Relaxed structures: Zr2Se3Te

Sheets with different numbers of (100) layers were taken from layered Zr2Se3Te, stacked as in the bulk. Indices refer to the conventional cell of the ordered crystal (Cm). On the hexagonal axes of the simpler crystal in which Se and Te aren't told apart, (100) is of the type {0001}. Each sheet stands free in vacuum, and its atoms and in-plane lattice relaxed.

Zr2Se3Te (Cm), relaxed in HSE06+D3 (VASP):
{"group": "Cm", "cell": {"a": 26.821, "b": 3.827, "c": 6.618, "beta": 104.17}, "sites": [["Se", "2a", 0.0578, 0, 0.3924], ["Se", "2a", 0.1886, 0, 0.8526], ["Se", "2a", 0.1895, 0.5, 0.3573], ["Se", "2a", 0.3075, 0.5, 0.1406], ["Se", "2a", 0.4386, 0, 0.1054], ["Se", "2a", 0.4399, 0.5, 0.6089], ["Te", "2a", 0.0688, 0.5, 0.9027], ["Te", "2a", 0.3188, 0, 0.6501], ["Zr", "2a", 0.2472, 0.5, 0.7499], ["Zr", "2a", 0.2479, 0, 0.2431], ["Zr", "2a", 0.4972, 0.5, 0.0022], ["Zr", "2a", 0.4982, 0, 0.4949]]}

Zr2Se3Te (Cm), relaxed in rVV10 (our DFT code):
{"group": "Cm", "cell": {"a": 26.423, "b": 3.868, "c": 6.694, "beta": 104.53}, "sites": [["Se", "2a", 0.0606, 0, 0.3947], ["Se", "2a", 0.1862, 0, 0.8498], ["Se", "2a", 0.1871, 0.5, 0.355], ["Se", "2a", 0.3101, 0.5, 0.1423], ["Se", "2a", 0.4359, 0, 0.1042], ["Se", "2a", 0.4378, 0.5, 0.6069], ["Te", "2a", 0.0711, 0.5, 0.9056], ["Te", "2a", 0.3212, 0, 0.6514], ["Zr", "2a", 0.2469, 0.5, 0.7496], ["Zr", "2a", 0.2479, 0, 0.2427], ["Zr", "2a", 0.4966, 0.5, 0.0028], ["Zr", "2a", 0.4985, 0, 0.495]]}

A sheet of Zr2Se3Te (Cm), 1 layer, relaxed in HSE06+D3 (VASP):
6
Lattice="6.6318 0 0 0 3.8343 0 0 0 16.4584" pbc="T T F"
Se 2.189 0 6.572
Se 5.531 1.917 6.55
Zr 6.598 0 8.071
Zr 3.331 1.917 8.086
Se 4.404 0 9.631
Te 1.099 1.917 9.941

A sheet of Zr2Se3Te (Cm), 1 layer, relaxed in rVV10 (our DFT code):
6
Lattice="6.7045 0 0 0 3.8689 0 0 0 16.4584" pbc="T T F"
Se 2.21 0 6.542
Se 5.59 1.934 6.517
Zr 6.669 0 8.062
Zr 3.369 1.934 8.086
Se 4.454 0 9.665
Te 1.115 1.934 9.98

A sheet of Zr2Se3Te (Cm), 1 layer, relaxed in r2SCAN+D3(BJ) (our DFT code):
6
Lattice="6.6569 0 0 0 3.8481 0 0 0 16.4584" pbc="T T F"
Se 2.196 0 6.573
Se 5.552 1.924 6.551
Zr 6.622 0 8.068
Zr 3.344 1.924 8.086
Se 4.421 0 9.631
Te 1.105 1.924 9.945

A sheet of Zr2Se3Te (Cm), 2 layers, relaxed in HSE06+D3 (VASP):
12
Lattice="6.6251 0 0 0 3.8296 0 0 0 22.8541" pbc="T T F"
Se 2.192 0 6.501
Se 5.525 1.915 6.474
Zr 6.592 0 7.998
Zr 3.332 1.915 8.018
Se 4.403 0 9.567
Te 1.098 1.915 9.86
Se 2.218 0 13.012
Se 5.497 1.915 13.029
Zr 0.016 0 14.545
Zr 3.281 1.915 14.536
Se 1.086 1.915 16.091
Te 4.414 0 16.406

A sheet of Zr2Se3Te (Cm), 2 layers, relaxed in rVV10 (our DFT code):
12
Lattice="6.7005 0 0 0 3.8671 0 0 0 22.8541" pbc="T T F"
Se 2.213 0 6.537
Se 5.579 1.934 6.501
Zr 6.661 0 8.049
Zr 3.37 1.934 8.084
Se 4.453 0 9.674
Te 1.106 1.934 9.953
Se 2.25 0 12.916
Se 5.559 1.934 12.929
Zr 0.019 0 14.48
Zr 3.321 1.934 14.469
Se 1.103 1.934 16.06
Te 4.475 0 16.384

A sheet of Zr2Se3Te (Cm), 2 layers, relaxed in r2SCAN+D3(BJ) (our DFT code):
12
Lattice="6.6486 0 0 0 3.8428 0 0 0 22.8541" pbc="T T F"
Se 5.541 1.921 6.539
Se 2.199 0 6.57
Zr 6.613 0 8.059
Zr 3.344 1.921 8.086
Se 4.419 0 9.64
Te 1.1 1.921 9.923
Se 2.231 0 12.948
Se 5.515 1.921 12.96
Zr 0.016 0 14.475
Zr 3.293 1.921 14.47
Se 1.09 1.921 16.023
Te 4.435 0 16.344
